Relaxed structures: In2NP

A uniaxial stress strained In2NP along [100]. Positive strain is tensile. Indices refer to the conventional cell of the ordered crystal (Pmc21). The atoms and the rest of the lattice relaxed, so that the only stress is the imposed one.

In2NP (Pmc21), -2% uniaxial strain along [100], relaxed in PBEsol:
{"group": "Pmc2_1", "cell": {"a": 3.753, "b": 6.7, "c": 6.287}, "sites": [["In", "2a", 0, 0.3645, 0.9665], ["In", "2b", 0.5, 0.1974, 0.5268], ["N", "2a", 0, 0.3457, 0.6215], ["P", "2b", 0.5, 0.1698, 0.1252]]}

In2NP (Pmc21), -1% uniaxial strain along [100], relaxed in PBEsol:
{"group": "Pmc2_1", "cell": {"a": 3.791, "b": 6.673, "c": 6.276}, "sites": [["In", "2a", 0, 0.3644, 0.9666], ["In", "2b", 0.5, 0.1975, 0.5277], ["N", "2a", 0, 0.3441, 0.621], ["P", "2b", 0.5, 0.1717, 0.1247]]}

In2NP (Pmc21), +1% uniaxial strain along [100], relaxed in PBEsol:
{"group": "Pmc2_1", "cell": {"a": 3.868, "b": 6.619, "c": 6.254}, "sites": [["In", "2a", 0, 0.3643, 0.9668], ["In", "2b", 0.5, 0.1978, 0.5293], ["N", "2a", 0, 0.341, 0.6202], ["P", "2b", 0.5, 0.1755, 0.1238]]}

In2NP (Pmc21), +2% uniaxial strain along [100], relaxed in PBEsol:
{"group": "Pmc2_1", "cell": {"a": 3.906, "b": 6.592, "c": 6.242}, "sites": [["In", "2a", 0, 0.3643, 0.9668], ["In", "2b", 0.5, 0.1979, 0.5301], ["N", "2a", 0, 0.3394, 0.6198], ["P", "2b", 0.5, 0.1776, 0.1233]]}

In2NP (Pmc21), +2% uniaxial strain along [100], other dimensions held, relaxed in PBEsol:
{"group": "Pmc2_1", "cell": {"a": 3.906, "b": 6.646, "c": 6.265}, "sites": [["In", "2a", 0, 0.3643, 0.9674], ["In", "2b", 0.5, 0.1983, 0.5295], ["N", "2a", 0, 0.3408, 0.6201], ["P", "2b", 0.5, 0.1761, 0.1229]]}
